Crystal record: Cu3In2Sn3 (R-3m)

Cu3In2Sn3 was derived from Ag3In2Sn3 (R-3m; itself made from Ag3In by substitution) by replacing Ag by Cu.

The geometry is from r2SCAN (our DFT code, 500 eV cutoff) under symmetry constraints. Values from the hybrid HSE06 (our DFT code), PBEsol (GPAW) and the machine-learned potential MACE-MPA-0 follow a separate relaxation.

Computing times, on virtual CPUs of a shared AMD EPYC server
Method | k-points | One run
r2SCAN (our DFT code) | 7×7×7 | 72 s on 1 CPU
r2SCAN (VASP) | 7×7×7 | not given
PBEsol (GPAW) | 7×7×7 | not given
MS0 (VASP) | 7×7×7 | not given
r2SCAN+rVV10 (our DFT code) | 7×7×7 | 40 s on 1 CPU
HSE06 (our DFT code) | 6×6×6 | 71 s on 6 CPUs
HISS (our DFT code) | 6×6×6 | 62 s on 6 CPUs
MACE-MPA-0 | n/a | under 1 s on 1 CPU
One run is the wall time to compute the 8-atom cell from scratch, at fixed geometry with those k-points, plus any analysis of its bands, orbitals and charges, which differs between methods.

A machine-learned potential finds that this structure, once disturbed, distorts and gains at least 148 meV per atom. HSE06 tends to make a metal's bands too wide and its moments too large, so a GGA is often nearer to measurement. The density of states is a broadened average over interpolated bands, and can be 20% or more from the value at the Fermi level itself.

The crystal is trigonal (R-3m). Its primitive cell in POSCAR format:
Cu3In2Sn3
1.0
3.3951 1.9602 4.1578
-3.3951 1.9602 4.1578
0 -3.9204 4.1578
Cu In Sn
3 2 3
Direct
0.5 0 0.5
0.5 0.5 0
0 0.5 0.5
0 0 0
0.5 0.5 0.5
0.5 0 0
0 0.5 0
0 0 0.5

At 0 K, LDA in our DFT code finds it unstable, with imaginary vibration at the zone centre (down to 73i cm⁻¹). In r2SCAN it is unstable against its elements.

Property | Method and value
Formation energy (eV/atom) | r2SCAN gives 0.278, HSE06 gives 0.202, PBEsol gives 0.196, MACE-MPA-0 gives 0.223
Volume per atom (Å³) | r2SCAN gives 20.75, HSE06 gives 20.88, PBEsol gives 20.14, MACE-MPA-0 gives 21.55
Bulk modulus (GPa) | HSE06 gives 62, MACE-MPA-0 gives 56
Density of states at E_F (states/eV per atom) | r2SCAN gives 0.32, HSE06 gives 0.29, PBEsol gives 0.33
Highest phonon at Γ (cm⁻¹) | HSE06 gives 218, MACE-MPA-0 gives 206

It has no band gap in r2SCAN. It has none in HSE06 or HISS either.